Relaxed structures: PdPb2

In PdPb2, a fraction x of the Pd atoms was replaced by Au. Every composition used one cell of 6 atoms with 2 of these sites, and the atoms and the lattice relaxed.

PdPb2 (I4/mcm), relaxed in RPBE (SIESTA):
{"group": "I4/mcm", "cell": {"a": 7.119, "c": 6.064}, "sites": [["Pb", "8h", 0.164, 0.336, 0], ["Pd", "4a", 0, 0, 0.25]]}

PdAuPb4 (I422), unstable to distortion according to a learned potential, relaxed in PBE (GPAW):
{"group": "I422", "cell": {"a": 7.211, "c": 5.908}, "sites": [["Au", "2a", 0, 0, 0], ["Pb", "8j", 0.1611, 0.3389, 0.75], ["Pd", "2b", 0, 0, 0.5]]}

PdAuPb4 (I422), unstable to distortion according to a learned potential, relaxed in RPBE (SIESTA):
{"group": "I422", "cell": {"a": 7.316, "c": 6.005}, "sites": [["Au", "2a", 0, 0, 0], ["Pb", "8j", 0.1619, 0.3381, 0.75], ["Pd", "2b", 0, 0, 0.5]]}

AuPb2 (I4/mcm), relaxed in RPBE (SIESTA):
{"group": "I4/mcm", "cell": {"a": 7.501, "c": 5.938}, "sites": [["Au", "4a", 0, 0, 0.25], ["Pb", "8h", 0.161, 0.339, 0.5]]}
